Relaxed structures: NbMoReWS8

In NbMoReWS8, every Mo atom was replaced by Ti, V or Sn. Each began in the structure of NbMoReWS8, and the atoms and the lattice relaxed within its symmetry.

NbMoReWS8 (Pmm2), relaxed in LDA (VASP):
{"group": "Pmm2", "cell": {"a": 3.174, "b": 11.662, "c": 5.469}, "sites": [["Mo", "1b", 0, 0.5, 0.3353], ["Nb", "1d", 0.5, 0.5, 0.8323], ["Re", "1a", 0, 0, 0.6616], ["S", "2g", 0, 0.1341, 0.3341], ["S", "2g", 0, 0.365, 0.663], ["S", "2h", 0.5, 0.1307, 0.8307], ["S", "2h", 0.5, 0.3673, 0.1721], ["W", "1c", 0.5, 0, 0.171]]}

NbTiReWS8 (Pmm2), relaxed in PBE+D3(BJ) (GPAW):
{"group": "Pmm2", "cell": {"a": 3.236, "b": 11.736, "c": 5.557}, "sites": [["Nb", "1d", 0.5, 0.5, 0.8379], ["Re", "1a", 0, 0, 0.6612], ["S", "2g", 0, 0.1323, 0.3335], ["S", "2g", 0, 0.367, 0.665], ["S", "2h", 0.5, 0.1287, 0.8288], ["S", "2h", 0.5, 0.367, 0.1726], ["Ti", "1b", 0, 0.5, 0.3314], ["W", "1c", 0.5, 0, 0.1697]]}

NbTiReWS8 (Pmm2), relaxed in LDA (VASP):
{"group": "Pmm2", "cell": {"a": 3.209, "b": 11.684, "c": 5.514}, "sites": [["Nb", "1d", 0.5, 0.5, 0.838], ["Re", "1a", 0, 0, 0.6611], ["S", "2g", 0, 0.1325, 0.333], ["S", "2g", 0, 0.3673, 0.6642], ["S", "2h", 0.5, 0.129, 0.8288], ["S", "2h", 0.5, 0.3675, 0.1739], ["Ti", "1b", 0, 0.5, 0.3319], ["W", "1c", 0.5, 0, 0.1692]]}

NbVReWS8 (Pmm2), relaxed in PBE+D3(BJ) (GPAW):
{"group": "Pmm2", "cell": {"a": 3.192, "b": 11.669, "c": 5.488}, "sites": [["Nb", "1d", 0.5, 0.5, 0.8338], ["Re", "1a", 0, 0, 0.66], ["S", "2g", 0, 0.1348, 0.3322], ["S", "2g", 0, 0.366, 0.6595], ["S", "2h", 0.5, 0.1316, 0.8283], ["S", "2h", 0.5, 0.3709, 0.1796], ["V", "1b", 0, 0.5, 0.3384], ["W", "1c", 0.5, 0, 0.1687]]}

NbVReWS8 (Pmm2), relaxed in LDA (VASP):
{"group": "Pmm2", "cell": {"a": 3.161, "b": 11.609, "c": 5.446}, "sites": [["Nb", "1d", 0.5, 0.5, 0.8321], ["Re", "1a", 0, 0, 0.6604], ["S", "2g", 0, 0.1352, 0.3319], ["S", "2g", 0, 0.3659, 0.658], ["S", "2h", 0.5, 0.1324, 0.8288], ["S", "2h", 0.5, 0.3722, 0.1808], ["V", "1b", 0, 0.5, 0.3408], ["W", "1c", 0.5, 0, 0.1679]]}

NbSnReWS8 (Pmm2), relaxed in PBE+D3(BJ) (GPAW):
{"group": "Pmm2", "cell": {"a": 3.334, "b": 11.777, "c": 5.752}, "sites": [["Nb", "1d", 0.5, 0.5, 0.8294], ["Re", "1a", 0, 0, 0.6617], ["S", "2g", 0, 0.1282, 0.3341], ["S", "2g", 0, 0.3634, 0.6894], ["S", "2h", 0.5, 0.1238, 0.8285], ["S", "2h", 0.5, 0.363, 0.148], ["Sn", "1b", 0, 0.5, 0.3386], ["W", "1c", 0.5, 0, 0.1703]]}

NbSnReWS8 (Pmm2), relaxed in LDA (VASP):
{"group": "Pmm2", "cell": {"a": 3.313, "b": 11.678, "c": 5.711}, "sites": [["Nb", "1d", 0.5, 0.5, 0.8291], ["Re", "1a", 0, 0, 0.6616], ["S", "2g", 0, 0.1283, 0.3336], ["S", "2g", 0, 0.3629, 0.691], ["S", "2h", 0.5, 0.1241, 0.8284], ["S", "2h", 0.5, 0.3626, 0.1468], ["Sn", "1b", 0, 0.5, 0.3396], ["W", "1c", 0.5, 0, 0.17]]}
